Computed properties of Ba4AgHgAu2 (P4/mmm)

Ba4AgHgAu2 was derived from Ba2HgCd (Fm-3m) by replacing Cd by Au, then making a 1 + 1 superlattice of Hg and Ag (110) planes.

The geometry is from PBE (GPAW, 550 eV cutoff) under symmetry constraints. Values from the machine-learned potential MACE-MPA-0 follow a separate relaxation.

Computing times, on virtual CPUs of a shared server
Method | k-points | One run
PBE (GPAW) | 7×7×5 | 3.1 min on 2 CPUs
r2SCAN (Quantum ESPRESSO) | 7×7×5 | not given
MACE-MPA-0 | n/a | under 1 s on 1 CPU
One run is the wall time to compute the 8-atom cell from scratch, at fixed geometry with those k-points, plus any analysis of its bands, orbitals and charges, which differs between methods.

The density of states is a broadened average over interpolated bands, and can be 20% or more from the value at the Fermi level itself.

The crystal is tetragonal (P4/mmm). Its primitive cell in JSON:
{"lattice_angstrom": [[-5.7973, 0.0, 0.0], [0.0, 0.0, -5.7973], [0.0, -8.2057, 0.0]], "species": ["Au", "Au", "Ba", "Ba", "Ba", "Ba", "Ag", "Hg"], "fractional": [[0.0, 0.0, 0.5], [0.5, 0.5, 0.0], [0.5, 0.0, 0.2486], [0.0, 0.5, 0.7514], [0.5, 0.0, 0.7514], [0.0, 0.5, 0.2486], [0.0, 0.0, 0.0], [0.5, 0.5, 0.5]]}

Property | PBE | MACE-MPA-0
Formation energy (eV/atom) | −0.529 | −0.522
Volume per atom (Å³) | 34.47 | 34.69
Bulk modulus (GPa) | n/a | 23
Density of states within 0.4 eV of E_F (states/eV per atom) | 0.85 | n/a

It has no band gap in PBE.

At 0 K, MACE-MPA-0 finds no imaginary vibration in a supercell of 64 atoms.